Relaxed structures: Ba2CaMgCd2P2As2

In Ba2CaMgCd2P2As2, every P atom was replaced by N, Sb or Bi. Each began in the structure of Ba2CaMgCd2P2As2, and the atoms and the lattice relaxed within its symmetry.

Ba2CaMgCd2P2As2 (Cm), relaxed in HSE06 (VASP):
{"group": "Cm", "cell": {"a": 17.659, "b": 4.331, "c": 6.873, "beta": 90.73}, "sites": [["As", "2a", 0.0526, 0.5, 0.0299], ["As", "2a", 0.4456, 0, 0.5559], ["Ba", "2a", 0.1972, 0, 0.018], ["Ba", "2a", 0.3032, 0.5, 0.5267], ["Ca", "2a", 0.0266, 0, 0.3323], ["Cd", "2a", 0.0992, 0.5, 0.6501], ["Cd", "2a", 0.4014, 0, 0.1565], ["Mg", "2a", 0.4676, 0.5, 0.8416], ["P", "2a", 0.1703, 0, 0.5396], ["P", "2a", 0.3364, 0.5, 0.0313]]}

Ba2CaMgCd2N2As2 (Cm), relaxed in PBEsol (VASP):
{"group": "Cm", "cell": {"a": 15.32, "b": 4.014, "c": 6.964, "beta": 90.75}, "sites": [["As", "2a", 0.0819, 0.5, 0.9329], ["As", "2a", 0.4207, 0, 0.4205], ["Ba", "2a", 0.2393, 0, 0.0894], ["Ba", "2a", 0.2608, 0.5, 0.5879], ["Ca", "2a", 0.0423, 0, 0.6356], ["Cd", "2a", 0.089, 0.5, 0.3112], ["Cd", "2a", 0.412, 0, 0.8271], ["Mg", "2a", 0.4459, 0.5, 0.1457], ["N", "2a", 0.1605, 0, 0.4325], ["N", "2a", 0.3476, 0.5, 0.9352]]}

Ba2CaMgCd2N2As2 (Cm), relaxed in r2SCAN (VASP):
{"group": "Cm", "cell": {"a": 15.537, "b": 4.067, "c": 7.009, "beta": 91.06}, "sites": [["As", "2a", 0.0835, 0.5, 0.9283], ["As", "2a", 0.4218, 0, 0.4185], ["Ba", "2a", 0.2381, 0, 0.0879], ["Ba", "2a", 0.2606, 0.5, 0.5889], ["Ca", "2a", 0.0432, 0, 0.6348], ["Cd", "2a", 0.0887, 0.5, 0.3066], ["Cd", "2a", 0.4141, 0, 0.8322], ["Mg", "2a", 0.4403, 0.5, 0.155], ["N", "2a", 0.1599, 0, 0.43], ["N", "2a", 0.3498, 0.5, 0.9359]]}

Ba2CaMgCd2Sb2As2 (Cm), relaxed in PBEsol (VASP):
{"group": "Cm", "cell": {"a": 18.306, "b": 4.463, "c": 7.041, "beta": 90.58}, "sites": [["As", "2a", 0.0514, 0.5, 0.0324], ["As", "2a", 0.4468, 0, 0.5549], ["Ba", "2a", 0.1872, 0, 0.0204], ["Ba", "2a", 0.3132, 0.5, 0.5296], ["Ca", "2a", 0.0194, 0, 0.3271], ["Cd", "2a", 0.0922, 0.5, 0.657], ["Cd", "2a", 0.4068, 0, 0.1707], ["Mg", "2a", 0.477, 0.5, 0.8355], ["Sb", "2a", 0.1713, 0, 0.5281], ["Sb", "2a", 0.3346, 0.5, 0.0265]]}

Ba2CaMgCd2Sb2As2 (Cm), relaxed in r2SCAN (VASP):
{"group": "Cm", "cell": {"a": 18.591, "b": 4.502, "c": 7.148, "beta": 90.54}, "sites": [["As", "2a", 0.0501, 0.5, 0.0277], ["As", "2a", 0.4477, 0, 0.5513], ["Ba", "2a", 0.1875, 0, 0.0224], ["Ba", "2a", 0.3132, 0.5, 0.5315], ["Ca", "2a", 0.02, 0, 0.3267], ["Cd", "2a", 0.0916, 0.5, 0.6563], ["Cd", "2a", 0.4074, 0, 0.1706], ["Mg", "2a", 0.476, 0.5, 0.8377], ["Sb", "2a", 0.1704, 0, 0.5298], ["Sb", "2a", 0.3361, 0.5, 0.0279]]}

Ba2CaMgCd2Bi2As2 (Cm), relaxed in HSE06 (VASP):
{"group": "Cm", "cell": {"a": 18.734, "b": 4.543, "c": 7.202, "beta": 90.44}, "sites": [["As", "2a", 0.0503, 0.5, 0.029], ["As", "2a", 0.4473, 0, 0.5501], ["Ba", "2a", 0.1849, 0, 0.0202], ["Ba", "2a", 0.316, 0.5, 0.5304], ["Bi", "2a", 0.1719, 0, 0.5278], ["Bi", "2a", 0.3345, 0.5, 0.0253], ["Ca", "2a", 0.0195, 0, 0.3289], ["Cd", "2a", 0.0895, 0.5, 0.6586], ["Cd", "2a", 0.409, 0, 0.1717], ["Mg", "2a", 0.4772, 0.5, 0.84]]}

Ba2CaMgCd2Bi2As2 (Cm), relaxed in PBEsol (VASP):
{"group": "Cm", "cell": {"a": 18.525, "b": 4.491, "c": 7.109, "beta": 90.48}, "sites": [["As", "2a", 0.0531, 0.5, 0.4455], ["As", "2a", 0.4489, 0, 0.9663], ["Ba", "2a", 0.1838, 0, 0.4725], ["Ba", "2a", 0.3156, 0.5, 0.9821], ["Bi", "2a", 0.1668, 0, 0.9764], ["Bi", "2a", 0.3275, 0.5, 0.4748], ["Ca", "2a", 0.4808, 0.5, 0.6713], ["Cd", "2a", 0.0911, 0.5, 0.8264], ["Cd", "2a", 0.4102, 0, 0.3395], ["Mg", "2a", 0.022, 0, 0.1632]]}

Ba2CaMgCd2Bi2As2 (Cm), relaxed in r2SCAN (VASP):
{"group": "Cm", "cell": {"a": 18.789, "b": 4.533, "c": 7.216, "beta": 90.48}, "sites": [["As", "2a", 0.0522, 0.5, 0.4496], ["As", "2a", 0.4502, 0, 0.9713], ["Ba", "2a", 0.184, 0, 0.4707], ["Ba", "2a", 0.3151, 0.5, 0.9802], ["Bi", "2a", 0.1654, 0, 0.9751], ["Bi", "2a", 0.3284, 0.5, 0.4729], ["Ca", "2a", 0.4803, 0.5, 0.6713], ["Cd", "2a", 0.0907, 0.5, 0.8266], ["Cd", "2a", 0.4107, 0, 0.3406], ["Mg", "2a", 0.023, 0, 0.1598]]}
